Relaxed structures: GeSi3

In GeSi3, every Ge atom was replaced by C or Sn. Each began in the structure of GeSi3, and the atoms and the lattice relaxed within its symmetry.

GeSi3 (R-3m), relaxed in r2SCAN:
{"group": "R-3m", "cell": {"a": 3.885, "c": 38.053}, "sites": [["Ge", "6c", 0, 0, 0.0934], ["Si", "6c", 0, 0, 0.1566], ["Si", "6c", 0, 0, 0.3435], ["Si", "6c", 0, 0, 0.4053]]}

GeSi3 (R-3m), relaxed in PBEsol:
{"group": "R-3m", "cell": {"a": 3.879, "c": 37.997}, "sites": [["Ge", "6c", 0, 0, 0.0934], ["Si", "6c", 0, 0, 0.1566], ["Si", "6c", 0, 0, 0.3434], ["Si", "6c", 0, 0, 0.4052]]}

GeSi3 (R-3m), relaxed in r2SCAN+rVV10:
{"group": "R-3m", "cell": {"a": 3.877, "c": 37.978}, "sites": [["Ge", "6c", 0, 0, 0.0934], ["Si", "6c", 0, 0, 0.1566], ["Si", "6c", 0, 0, 0.3435], ["Si", "6c", 0, 0, 0.4053]]}

GeSi3 (R-3m), relaxed in r2SCANh:
{"group": "R-3m", "cell": {"a": 3.879, "c": 37.993}, "sites": [["Ge", "6c", 0, 0, 0.0934], ["Si", "6c", 0, 0, 0.1566], ["Si", "6c", 0, 0, 0.3435], ["Si", "6c", 0, 0, 0.4053]]}

GeSi3 (R-3m), relaxed in HSE06:
{"group": "R-3m", "cell": {"a": 3.885, "c": 38.057}, "sites": [["Ge", "6c", 0, 0, 0.0934], ["Si", "6c", 0, 0, 0.1566], ["Si", "6c", 0, 0, 0.3434], ["Si", "6c", 0, 0, 0.4052]]}

CSi3 (R-3m), relaxed in r2SCAN:
{"group": "R-3m", "cell": {"a": 3.409, "c": 35.169}, "sites": [["C", "6c", 0, 0, 0.0975], ["Si", "6c", 0, 0, 0.1517], ["Si", "6c", 0, 0, 0.3482], ["Si", "6c", 0, 0, 0.4149]]}

CSi3 (R-3m), relaxed in PBEsol:
{"group": "R-3m", "cell": {"a": 3.298, "c": 36.123}, "sites": [["C", "6c", 0, 0, 0.0976], ["Si", "6c", 0, 0, 0.1501], ["Si", "6c", 0, 0, 0.3503], ["Si", "6c", 0, 0, 0.4154]]}

CSi3 (R-3m), relaxed in r2SCAN+rVV10:
{"group": "R-3m", "cell": {"a": 3.398, "c": 35.188}, "sites": [["C", "6c", 0, 0, 0.0974], ["Si", "6c", 0, 0, 0.1516], ["Si", "6c", 0, 0, 0.3484], ["Si", "6c", 0, 0, 0.4149]]}

CSi3 (R-3m), relaxed in HSE06:
{"group": "R-3m", "cell": {"a": 3.408, "c": 35.056}, "sites": [["C", "6c", 0, 0, 0.0974], ["Si", "6c", 0, 0, 0.1517], ["Si", "6c", 0, 0, 0.3481], ["Si", "6c", 0, 0, 0.4148]]}

SnSi3 (R-3m), relaxed in r2SCAN:
{"group": "R-3m", "cell": {"a": 4.045, "c": 39.854}, "sites": [["Si", "6c", 0, 0, 0.1577], ["Si", "6c", 0, 0, 0.3424], ["Si", "6c", 0, 0, 0.4013], ["Sn", "6c", 0, 0, 0.0924]]}

SnSi3 (R-3m), relaxed in PBEsol:
{"group": "R-3m", "cell": {"a": 4.033, "c": 39.744}, "sites": [["Si", "6c", 0, 0, 0.1578], ["Si", "6c", 0, 0, 0.3423], ["Si", "6c", 0, 0, 0.4012], ["Sn", "6c", 0, 0, 0.0925]]}

SnSi3 (R-3m), relaxed in r2SCAN+rVV10:
{"group": "R-3m", "cell": {"a": 4.035, "c": 39.766}, "sites": [["Si", "6c", 0, 0, 0.1577], ["Si", "6c", 0, 0, 0.3424], ["Si", "6c", 0, 0, 0.4013], ["Sn", "6c", 0, 0, 0.0924]]}

SnSi3 (R-3m), relaxed in r2SCANh:
{"group": "R-3m", "cell": {"a": 4.037, "c": 39.77}, "sites": [["Si", "6c", 0, 0, 0.1577], ["Si", "6c", 0, 0, 0.3424], ["Si", "6c", 0, 0, 0.4013], ["Sn", "6c", 0, 0, 0.0924]]}

SnSi3 (R-3m), relaxed in HSE06:
{"group": "R-3m", "cell": {"a": 4.04, "c": 39.804}, "sites": [["Si", "6c", 0, 0, 0.1577], ["Si", "6c", 0, 0, 0.3424], ["Si", "6c", 0, 0, 0.4013], ["Sn", "6c", 0, 0, 0.0924]]}

SnSi3 (R-3m), held on the lattice of GeSi3, relaxed in r2SCAN:
{"group": "R-3m", "cell": {"a": 3.885, "c": 38.046}, "sites": [["Si", "6c", 0, 0, 0.1583], ["Si", "6c", 0, 0, 0.3419], ["Si", "6c", 0, 0, 0.4011], ["Sn", "6c", 0, 0, 0.093]]}

SnSi3 (R-3m), held on the lattice of GeSi3, relaxed in PBEsol:
{"group": "R-3m", "cell": {"a": 3.88, "c": 37.987}, "sites": [["Si", "6c", 0, 0, 0.1584], ["Si", "6c", 0, 0, 0.3416], ["Si", "6c", 0, 0, 0.401], ["Sn", "6c", 0, 0, 0.0931]]}

SnSi3 (R-3m), held on the lattice of GeSi3, relaxed in r2SCAN+rVV10:
{"group": "R-3m", "cell": {"a": 3.878, "c": 37.971}, "sites": [["Si", "6c", 0, 0, 0.1583], ["Si", "6c", 0, 0, 0.3418], ["Si", "6c", 0, 0, 0.4011], ["Sn", "6c", 0, 0, 0.093]]}

SnSi3 (R-3m), held on the lattice of GeSi3, relaxed in HSE06:
{"group": "R-3m", "cell": {"a": 3.886, "c": 38.052}, "sites": [["Si", "6c", 0, 0, 0.1582], ["Si", "6c", 0, 0, 0.3419], ["Si", "6c", 0, 0, 0.4012], ["Sn", "6c", 0, 0, 0.0929]]}
